Crystal record: SnZrSe3 (R3m)

SnZrSe3 was modelled from PbZrS3 (R3m; itself made from BaHfS3 by substitution) by replacing Pb by Sn, then replacing S by Se.

Method
The DFT code relaxed the cell in PBEsol, with the DFT code's soft PAW datasets, plane waves to 420 eV, Gaussian smearing of 0.1 eV. A copy was also relaxed with the machine-learned potential SevenNet-l3i5 and r2SCAN.

Computing times, on virtual CPUs of a shared Intel Xeon (Granite Rapids) server
Method | k-points | One run
PBEsol | 7×7×7 | 68 s on 1 CPU
r2SCAN | 7×7×7 | 98 s on 1 CPU
SevenNet-l3i5 | n/a | under 1 s on 1 CPU
One run is the wall time to compute the 5-atom cell from scratch, at fixed geometry with those k-points, plus any analysis of its bands, orbitals and charges, which differs between methods.

A machine-learned potential finds that this structure, once disturbed, distorts and gains at least 79 meV per atom.

Structure
Trigonal, R3m (No. 160, hexagonal axes), with a = 7.312 Å, c = 9.493 Å
Se 9b (0.5023, 0.0045, 0.041)
Zr 3a (0, 0, 0.534)
Sn 3a (0, 0, 0.899)

Zr has 6 Se at 2.62 to 2.66 Å; Sn has 3 Se at 2.77 Å.

Properties
Band gap (eV): PBEsol gives 0.00, r2SCAN gives 0.34
Formation energy (eV/atom): PBEsol gives −0.794, SevenNet-l3i5 gives −0.841
Volume per atom (Å³): PBEsol gives 29.31, SevenNet-l3i5 gives 30.84, r2SCAN gives 30.29
Bulk modulus (GPa): SevenNet-l3i5 gives 47

It has no band gap in PBEsol.

Stability
At 0 K, SevenNet-l3i5 finds a vibration that is very soft or unstable.